Relaxed structures: Cr

Superlattices of Cr and Mo were built with (110) interfaces. Each has n planes of Cr and then n of Mo, and n was varied. Each stands free: its atoms and lattice relaxed, so the two kinds of layer share one in-plane lattice. The two pure crystals are given unstrained, in the same structure.

CrMo (Cmmm), 1 + 1 superlattice, relaxed in PBEsol (VASP):
{"group": "Cmmm", "cell": {"a": 3.012, "b": 4.281, "c": 4.157}, "sites": [["Cr", "2c", 0, 0.5, 0.5], ["Mo", "2a", 0, 0, 0]]}

CrMo (Cmmm), 1 + 1 superlattice, relaxed in r2SCAN (VASP):
{"group": "Cmmm", "cell": {"a": 3.028, "b": 4.307, "c": 4.181}, "sites": [["Cr", "2c", 0, 0.5, 0.5], ["Mo", "2a", 0, 0, 0]]}

CrMo (Cmmm), 1 + 1 superlattice, relaxed in LDA (SIESTA):
{"group": "Cmmm", "cell": {"a": 2.995, "b": 4.26, "c": 4.126}, "sites": [["Cr", "2c", 0, 0.5, 0.5], ["Mo", "2a", 0, 0, 0]]}

CrMo (Cmme), 2 + 2 superlattice, relaxed in PBEsol (VASP):
{"group": "Cmme", "cell": {"a": 3.006, "b": 4.272, "c": 8.331}, "sites": [["Cr", "4g", 0, 0.25, 0.3897], ["Mo", "4g", 0, 0.25, 0.8618]]}

CrMo (Cmmm), 3 + 3 superlattice, relaxed in PBEsol (VASP):
{"group": "Cmmm", "cell": {"a": 3.015, "b": 4.271, "c": 12.464}, "sites": [["Cr", "2d", 0, 0, 0.5], ["Cr", "4l", 0, 0.5, 0.3513], ["Mo", "2b", 0, 0.5, 0], ["Mo", "4k", 0, 0, 0.1845]]}
